Relaxed structures: Zr2V2WMo

In Zr2V2WMo, every Zr atom was replaced by Ti, Nb or Hf. Each began in the structure of Zr2V2WMo, and the atoms and the lattice relaxed within its symmetry.

Nb2V2WMo (C2/m), held on the lattice of Zr2V2WMo, relaxed in PBE:
{"group": "C2/m", "cell": {"a": 9.088, "b": 5.338, "c": 5.278, "beta": 124.75}, "sites": [["Mo", "2d", 0, 0.5, 0.5], ["Nb", "4i", 0.1252, 0, 0.8756], ["V", "4f", 0.25, 0.25, 0.5], ["W", "2b", 0, 0.5, 0]]}
